Relaxed structures: YScN2

In YScN2, every Sc atom was replaced by Al, Ga or In. Each began in the structure of YScN2, and the atoms and the lattice relaxed within its symmetry.

YInN2 (P4/mmm), held on the lattice of YScN2, relaxed in PBEsol (Quantum ESPRESSO):
{"group": "P4/mmm", "cell": {"a": 3.314, "c": 4.673}, "sites": [["In", "1a", 0, 0, 0], ["N", "1b", 0, 0, 0.5], ["N", "1c", 0.5, 0.5, 0], ["Y", "1d", 0.5, 0.5, 0.5]]}
